Computed properties of Li2PbSb2O7 (I4/mmm)

This crystal was built from Li2SrNb2O7 (I4/mmm) by replacing Sr by Pb, then replacing Nb by Sb.

Method
Structure relaxed by PBEsol in the program VASP. Also run on that structure: the hybrid PBE0@PBE (GPAW). Relaxed separately: the machine-learned potential MACE-MPA-0.

Computing times, on virtual CPUs of a shared server
Method | k-points | One run
PBEsol (VASP) | 7×7×7 | not given
PBE0@PBE (GPAW) | 4×4×4 | 21 min on 6 CPUs
MACE-MPA-0 | n/a | under 1 s on 1 CPU
One run is the wall time to compute the 12-atom cell from scratch, at fixed geometry with those k-points, plus any analysis of its bands, orbitals and charges, which differs between methods.

Spin-orbit coupling is left out of the properties listed below, though the crystal holds Pb.

Structure
The crystal is tetragonal (I4/mmm). Its primitive cell in POSCAR format:
Li2PbSb2O7
1.0
-1.9843 -1.9843 9.1163
1.9843 1.9843 9.1163
-1.9843 1.9843 -9.1163
Li O Pb Sb
2 7 1 2
Direct
0.75 0.25 0.5
0.25 0.75 0.5
0.6014 0.1014 0.5
0.1014 0.6014 0.5
0.7176 0.7176 0
0.8986 0.3986 0.5
0.2824 0.2824 0
0.5 0.5 0
0.3986 0.8986 0.5
0 0 0
0.3872 0.3872 0
0.6128 0.6128 0

Li has 4 O at 2.07 Å; Sb has 6 O at 1.91 to 2.06 Å.

Properties
Property | Method and value
Band gap (eV) | PBEsol gives 0.50, PBE0@PBE gives 2.38
Formation energy (eV/atom) | PBEsol gives −1.610, MACE-MPA-0 gives −1.659
Volume per atom (Å³) | PBEsol gives 11.97, MACE-MPA-0 gives 12.41
Bulk modulus (GPa) | MACE-MPA-0 gives 109
Harmonic-mean electron mass (m_e) | PBEsol gives 0.379
Harmonic-mean hole mass (m_e) | PBEsol gives 1.34

In PBEsol the gap is indirect; the valence edge is mainly O p; the conduction edge is mainly Sb s and O p.

Stability
At 0 K, MACE-MPA-0 finds no imaginary vibration at the zone centre.